Computed properties of PdNi6 (Immm)

The starting structure is that of Ni (Fm-3m), with 1/7 of the Ni replaced by Pd in one ordered arrangement.

How was it computed?
The geometry is from PBEsol (VASP, 450 eV cutoff) under symmetry constraints. Values from the machine-learned potential PET-OMat-S follow a separate relaxation.

Computing times, on virtual CPUs of a shared server
Method | k-points | One run
PBEsol (VASP) | 14×14×14 | 4.4 min on 16 CPUs
PET-OMat-S | n/a | under 1 s on 1 CPU
One run is the wall time to compute the 7-atom cell from scratch, at fixed geometry with those k-points, plus any analysis of its bands, orbitals and charges, which differs between methods.

The density of states is a broadened average over interpolated bands, and can be 20% or more from the value at the Fermi level itself. Bulk PdNi6 was computed with parallel spins. At its relaxed geometry under PBEsol, one antiparallel start ends about 55 meV per magnetic atom higher, and no other order was tried. The k-mesh alone can make changes of about 3% in the density of states, so its trend here is hardly resolved.

What does the calculation predict?
Property | PBEsol | PET-OMat-S
Formation energy (eV/atom) | 0.030 | 0.023
Spin moment per atom (μB) | 0.59 | n/a
Volume per atom (Å³) | 11.05 | 11.49
Bulk modulus (GPa) | n/a | 195
Density of states at E_F (states/eV per atom) | 1.64 | n/a

It has no band gap in PBEsol, and the states at the Fermi level are mainly Ni d.

What is known of its stability?
At 0 K, PET-OMat-S finds no imaginary vibration in a supercell of 56 atoms. In PBEsol it is unstable against its elements.

Where are the atoms?
{"space_group": "Immm (No. 71)", "abc_angstrom": [2.528, 3.46, 17.681], "angles": [90, 90, 90], "sites": [["Ni", "4i", 0, 0, 0.2843], ["Ni", "4i", 0, 0, 0.1473], ["Ni", "4i", 0, 0, 0.4208], ["Pd", "2a", 0, 0, 0]]}